Relaxed structures: AuAg5

In AuAg5, every Ag atom was replaced by Cu or Cd. Each began in the structure of AuAg5, and the atoms and the lattice relaxed within its symmetry.

AuAg5 (P-62m), relaxed in AM05 (VASP):
{"group": "P-62m", "cell": {"a": 4.946, "c": 4.728}, "sites": [["Ag", "2c", "1/3", "2/3", 0], ["Ag", "3g", 0, 0.6677, 0.5], ["Au", "1a", 0, 0, 0]]}

AuCu5 (P-62m), relaxed in AM05 (VASP):
{"group": "P-62m", "cell": {"a": 4.497, "c": 4.24}, "sites": [["Au", "1a", 0, 0, 0], ["Cu", "2c", "1/3", "2/3", 0], ["Cu", "3g", 0, 0.6536, 0.5]]}

AuCd5 (P-62m), relaxed in AM05 (VASP):
{"group": "P-62m", "cell": {"a": 5.314, "c": 4.808}, "sites": [["Au", "1a", 0, 0, 0], ["Cd", "2c", "1/3", "2/3", 0], ["Cd", "3g", 0, 0.6746, 0.5]]}

AuCd5 (P-62m), held on the lattice of AuAg5, relaxed in r2SCAN (our DFT code):
{"group": "P-62m", "cell": {"a": 5.013, "c": 4.784}, "sites": [["Au", "1a", 0, 0, 0], ["Cd", "2c", "1/3", "2/3", 0], ["Cd", "3g", 0, 0.6701, 0.5]]}

AuCd5 (P-62m), held on the lattice of AuAg5, relaxed in PBEsol (our DFT code):
{"group": "P-62m", "cell": {"a": 4.949, "c": 4.732}, "sites": [["Au", "1a", 0, 0, 0], ["Cd", "2c", "1/3", "2/3", 0], ["Cd", "3g", 0, 0.6695, 0.5]]}

AuCd5 (P-62m), held on the lattice of AuAg5, relaxed in AM05 (VASP):
{"group": "P-62m", "cell": {"a": 4.946, "c": 4.728}, "sites": [["Au", "1a", 0, 0, 0], ["Cd", "2c", "1/3", "2/3", 0], ["Cd", "3g", 0, 0.6695, 0.5]]}
